LuTiSi2O7 (C2/c)

LuTiSi2O7 was derived from LuScSi2O7 (C2; itself made from Lu2Si2O7 by substitution) by rearranging the Sc and Lu atoms into a pattern of space group C2, then replacing Sc by Ti.

Structure relaxed by r2SCAN in the program VASP. Also run on that structure: the hybrid HSE06 (VASP). Relaxed separately: PBEsol (VASP).

Computing times, on virtual CPUs of a shared Intel Xeon server
Method | k-points | One run
r2SCAN (VASP) | 3×3×3 | 6 min on 6 CPUs
PBEsol (VASP) | 3×3×3 | 3.9 min on 4 CPUs
mBJ (VASP) | 3×3×3 | 30 min on 4 CPUs
HSE06 (VASP) | 2×2×2 | 12 min on 16 CPUs
One run is the wall time to compute the 22-atom cell from scratch, at fixed geometry with those k-points, plus any analysis of its bands, orbitals and charges, which differs between methods.

Bulk LuTiSi2O7 was computed with parallel spins. At its relaxed geometry under PBEsol, one antiparallel start ends about 20 meV per magnetic atom higher, and no other order was tried.

data_LuTiSi2O7
_symmetry_space_group_name_H-M 'C2/c'
_symmetry_Int_Tables_number 15
_cell_length_a 10.227
_cell_length_b 8.641
_cell_length_c 6.605
_cell_angle_alpha 90
_cell_angle_beta 116.82
_cell_angle_gamma 90
loop_
_atom_site_label
_atom_site_fract_x
_atom_site_fract_y
_atom_site_fract_z
O1 0.1092 0.0978 0.6216
O2 0.1043 0.5923 0.1177
O3 0.25 0.25 0
O4 0.1399 0.2579 0.2798
Si1 0.2953 0.2481 0.2683
Ti1 0 0.4408 0.25
Lu1 0 0.0587 0.25

Method | Band gap (eV) | Formation energy (eV/atom) | Spin moment per atom (μB) | Volume per atom (Å³)
r2SCAN | 0.70 | −3.272 | 0.09 | 11.84
HSE06 | 2.90 | n/a | 0.09 | n/a
PBEsol | 0.00 | −3.044 | 0.09 | 11.75

In r2SCAN the valence edge is mainly Ti d; the conduction edge is mainly Ti d.

At 0 K, the machine-learned potential SevenNet-l3i5 finds no imaginary vibration at the zone centre.